Relaxed structures: Ta6W5Mo

In Ta6W5Mo, every Mo atom was replaced by Al, Co, Nb or Ru. Each began in the structure of Ta6W5Mo, and the atoms and the lattice relaxed within its symmetry.

Ta6W5Mo (Immm), relaxed in SOGGA11 (VASP):
{"group": "Immm", "cell": {"a": 4.599, "b": 6.497, "c": 13.731}, "sites": [["Mo", "2c", 0, 0, 0.5], ["Ta", "4g", 0, 0.2512, 0], ["Ta", "8l", 0, 0.2493, 0.3338], ["W", "2b", 0, 0.5, 0.5], ["W", "4i", 0, 0, 0.1664], ["W", "4j", 0, 0.5, 0.1674]]}

Ta6W5Mo (Immm), relaxed in r2SCAN+rVV10 (our DFT code):
{"group": "Immm", "cell": {"a": 4.552, "b": 6.435, "c": 13.617}, "sites": [["Mo", "2c", 0, 0, 0.5], ["Ta", "4g", 0, 0.251, 0], ["Ta", "8l", 0, 0.2495, 0.3337], ["W", "2b", 0, 0.5, 0.5], ["W", "4i", 0, 0, 0.1664], ["W", "4j", 0, 0.5, 0.1674]]}

Ta6W5Mo (Immm), relaxed in HSE06 (our DFT code):
{"group": "Immm", "cell": {"a": 4.565, "b": 6.442, "c": 13.62}, "sites": [["Mo", "2c", 0, 0, 0.5], ["Ta", "4g", 0, 0.2514, 0], ["Ta", "8l", 0, 0.2492, 0.3339], ["W", "2b", 0, 0.5, 0.5], ["W", "4i", 0, 0, 0.1664], ["W", "4j", 0, 0.5, 0.1676]]}

Ta6W5Mo (Immm), relaxed in HISS (our DFT code):
{"group": "Immm", "cell": {"a": 4.556, "b": 6.434, "c": 13.628}, "sites": [["Mo", "2c", 0, 0, 0.5], ["Ta", "4g", 0, 0.2518, 0], ["Ta", "8l", 0, 0.2491, 0.334], ["W", "2b", 0, 0.5, 0.5], ["W", "4i", 0, 0, 0.1663], ["W", "4j", 0, 0.5, 0.168]]}

Ta6W5Al (Immm), relaxed in PBEsol (our DFT code):
{"group": "Immm", "cell": {"a": 4.522, "b": 6.43, "c": 13.641}, "sites": [["Al", "2c", 0, 0, 0.5], ["Ta", "4g", 0, 0.243, 0], ["Ta", "8l", 0, 0.2531, 0.332], ["W", "2b", 0, 0.5, 0.5], ["W", "4i", 0, 0, 0.1682], ["W", "4j", 0, 0.5, 0.1609]]}

Ta6W5Al (Immm), relaxed in r2SCAN+rVV10 (our DFT code):
{"group": "Immm", "cell": {"a": 4.537, "b": 6.441, "c": 13.695}, "sites": [["Al", "2c", 0, 0, 0.5], ["Ta", "4g", 0, 0.2431, 0], ["Ta", "8l", 0, 0.2529, 0.3321], ["W", "2b", 0, 0.5, 0.5], ["W", "4i", 0, 0, 0.1681], ["W", "4j", 0, 0.5, 0.1607]]}

Ta6W5Al (Immm), relaxed in HSE06 (our DFT code):
{"group": "Immm", "cell": {"a": 4.545, "b": 6.443, "c": 13.751}, "sites": [["Al", "2c", 0, 0, 0.5], ["Ta", "4g", 0, 0.2427, 0], ["Ta", "8l", 0, 0.2532, 0.3321], ["W", "2b", 0, 0.5, 0.5], ["W", "4i", 0, 0, 0.1681], ["W", "4j", 0, 0.5, 0.1605]]}

Ta6W5Al (Immm), relaxed in HISS (our DFT code):
{"group": "Immm", "cell": {"a": 4.544, "b": 6.422, "c": 13.747}, "sites": [["Al", "2c", 0, 0, 0.5], ["Ta", "4g", 0, 0.243, 0], ["Ta", "8l", 0, 0.2528, 0.3323], ["W", "2b", 0, 0.5, 0.5], ["W", "4i", 0, 0, 0.168], ["W", "4j", 0, 0.5, 0.1608]]}

Ta6W5Co (Immm), relaxed in HISS (our DFT code):
{"group": "Immm", "cell": {"a": 4.517, "b": 6.387, "c": 13.572}, "sites": [["Co", "2c", 0, 0, 0.5], ["Ta", "4g", 0, 0.2517, 0], ["Ta", "8l", 0, 0.2492, 0.3342], ["W", "2b", 0, 0.5, 0.5], ["W", "4i", 0, 0, 0.166], ["W", "4j", 0, 0.5, 0.1651]]}

Ta6W5Nb (Immm), relaxed in PBEsol (our DFT code):
{"group": "Immm", "cell": {"a": 4.558, "b": 6.434, "c": 13.649}, "sites": [["Nb", "2c", 0, 0, 0.5], ["Ta", "4g", 0, 0.2472, 0], ["Ta", "8l", 0, 0.2514, 0.3321], ["W", "2b", 0, 0.5, 0.5], ["W", "4i", 0, 0, 0.1668], ["W", "4j", 0, 0.5, 0.1665]]}

Ta6W5Nb (Immm), relaxed in r2SCAN+rVV10 (our DFT code):
{"group": "Immm", "cell": {"a": 4.571, "b": 6.454, "c": 13.698}, "sites": [["Nb", "2c", 0, 0, 0.5], ["Ta", "4g", 0, 0.2468, 0], ["Ta", "8l", 0, 0.2516, 0.332], ["W", "2b", 0, 0.5, 0.5], ["W", "4i", 0, 0, 0.1669], ["W", "4j", 0, 0.5, 0.1662]]}

Ta6W5Nb (Immm), relaxed in HSE06 (our DFT code):
{"group": "Immm", "cell": {"a": 4.575, "b": 6.464, "c": 13.73}, "sites": [["Nb", "2c", 0, 0, 0.5], ["Ta", "4g", 0, 0.2465, 0], ["Ta", "8l", 0, 0.2518, 0.3318], ["W", "2b", 0, 0.5, 0.5], ["W", "4i", 0, 0, 0.1671], ["W", "4j", 0, 0.5, 0.1657]]}

Ta6W5Nb (Immm), relaxed in HISS (our DFT code):
{"group": "Immm", "cell": {"a": 4.568, "b": 6.471, "c": 13.713}, "sites": [["Nb", "2c", 0, 0, 0.5], ["Ta", "4g", 0, 0.2458, 0], ["Ta", "8l", 0, 0.2521, 0.3317], ["W", "2b", 0, 0.5, 0.5], ["W", "4i", 0, 0, 0.1673], ["W", "4j", 0, 0.5, 0.165]]}

Ta6W5Ru (Immm), relaxed in SOGGA11 (VASP):
{"group": "Immm", "cell": {"a": 4.58, "b": 6.479, "c": 13.715}, "sites": [["Ru", "2c", 0, 0, 0.5], ["Ta", "4g", 0, 0.2505, 0], ["Ta", "8l", 0, 0.2497, 0.3338], ["W", "2b", 0, 0.5, 0.5], ["W", "4i", 0, 0, 0.1662], ["W", "4j", 0, 0.5, 0.1666]]}

Ta6W5Ru (Immm), relaxed in r2SCAN+rVV10 (our DFT code):
{"group": "Immm", "cell": {"a": 4.536, "b": 6.416, "c": 13.578}, "sites": [["Ru", "2c", 0, 0, 0.5], ["Ta", "4g", 0, 0.2509, 0], ["Ta", "8l", 0, 0.2495, 0.3339], ["W", "2b", 0, 0.5, 0.5], ["W", "4i", 0, 0, 0.1662], ["W", "4j", 0, 0.5, 0.1666]]}

Ta6W5Ru (Immm), relaxed in HSE06 (our DFT code):
{"group": "Immm", "cell": {"a": 4.549, "b": 6.427, "c": 13.587}, "sites": [["Ru", "2c", 0, 0, 0.5], ["Ta", "4g", 0, 0.2514, 0], ["Ta", "8l", 0, 0.2492, 0.3341], ["W", "2b", 0, 0.5, 0.5], ["W", "4i", 0, 0, 0.1661], ["W", "4j", 0, 0.5, 0.167]]}

Ta6W5Ru (Immm), relaxed in HISS (our DFT code):
{"group": "Immm", "cell": {"a": 4.545, "b": 6.419, "c": 13.567}, "sites": [["Ru", "2c", 0, 0, 0.5], ["Ta", "4g", 0, 0.252, 0], ["Ta", "8l", 0, 0.2488, 0.3344], ["W", "2b", 0, 0.5, 0.5], ["W", "4i", 0, 0, 0.1658], ["W", "4j", 0, 0.5, 0.1675]]}
